Relaxed structures: In3Al3P5As

One point defect at a time was put into In3Al3P5As: Al vacancy (site 2 of 3); In-on-Al antisite (site 3 of 3); As interstitial. The perfect cell has 36 atoms. Its lattice was held, and the atoms relaxed.

A neutral Al vacancy (site 2 of 3) in In3Al3P5As (P3m1), 36-atom cell, spin-polarized, relaxed in PBEsol (VASP):
{"group": "P31m", "cell": {"a": 6.965, "c": 19.914}, "sites": [["Al", "1a", 0, 0, 0.6586], ["Al", "2b", "1/3", "2/3", 0.333], ["Al", "2b", "1/3", "2/3", 0.6541], ["Al", "3c", 0, 0.3336, 0.1784], ["As", "1a", 0, 0, 0.7827], ["As", "2b", "1/3", "2/3", 0.7796], ["In", "1a", 0, 0, 0.013], ["In", "2b", "1/3", "2/3", 0.0125], ["In", "3c", 0, 0.311, 0.4903], ["In", "3c", 0, 0.3356, 0.8367], ["P", "1a", 0, 0, 0.141], ["P", "1a", 0, 0, 0.4233], ["P", "2b", "1/3", "2/3", 0.1405], ["P", "2b", "1/3", "2/3", 0.4517], ["P", "3c", 0, 0.3291, 0.6208], ["P", "3c", 0, 0.3336, 0.9637], ["P", "3c", 0, 0.3505, 0.2965]]}

A neutral In-on-Al antisite (site 3 of 3) in In3Al3P5As (P3m1), 36-atom cell, relaxed in PBEsol (VASP):
{"group": "P31m", "cell": {"a": 6.965, "c": 19.914}, "sites": [["Al", "1a", 0, 0, 0.3299], ["Al", "2b", "1/3", "2/3", 0.3276], ["Al", "2b", "1/3", "2/3", 0.6584], ["Al", "3c", 0, 0.332, 0.1737], ["As", "1a", 0, 0, 0.7906], ["As", "2b", "1/3", "2/3", 0.7816], ["In", "1a", 0, 0, 0.0086], ["In", "1a", 0, 0, 0.6603], ["In", "2b", "1/3", "2/3", 0.0113], ["In", "3c", 0, 0.3364, 0.4936], ["In", "3c", 0, 0.3397, 0.8373], ["P", "1a", 0, 0, 0.1368], ["P", "1a", 0, 0, 0.4489], ["P", "2b", "1/3", "2/3", 0.1389], ["P", "2b", "1/3", "2/3", 0.4459], ["P", "3c", 0, 0.3321, 0.2929], ["P", "3c", 0, 0.3359, 0.964], ["P", "3c", 0, 0.3504, 0.621]]}

A neutral As interstitial in In3Al3P5As (P3m1), 36-atom cell, relaxed in PBEsol (VASP):
37
Lattice="0 6.9648 0 -6.0317 -3.4824 0 0 0 19.9136" pbc="T T T"
In -5.956 -1.087 0.24
In -1.966 -1.085 0.231
In -3.961 2.428 0.252
P -5.977 -1.09 2.777
P -1.974 -1.091 2.769
P -3.976 2.406 2.787
Al -3.975 -2.244 3.51
Al -5.993 1.235 3.465
Al -1.963 1.232 3.463
P -6.004 1.226 5.829
P -1.971 1.221 5.827
P -3.985 -2.254 5.888
Al -3.986 2.358 6.53
Al -6.019 -1.085 6.554
Al -1.957 -1.084 6.573
P -1.969 -1.078 8.938
P -3.998 2.279 8.876
P -0.04 2.423 8.913
In -4.048 -2.325 9.627
In -6.017 1.235 9.931
In -1.983 1.225 9.936
P -5.079 -2.823 12.082
As -2.746 4.193 12.054
P -5.841 1.035 12.465
P -2.057 1.105 12.474
Al -3.987 2.214 13.23
Al -0.174 2.324 13.254
Al -1.575 5.899 13.3
As -3.941 2.413 15.643
As -5.973 -1.032 15.667
As -1.909 -1.035 15.695
In -3.953 -2.224 16.653
In -1.928 1.284 16.748
In -5.946 1.279 16.753
P -3.961 -2.239 19.182
P -5.963 1.245 19.26
P -1.955 1.251 19.257
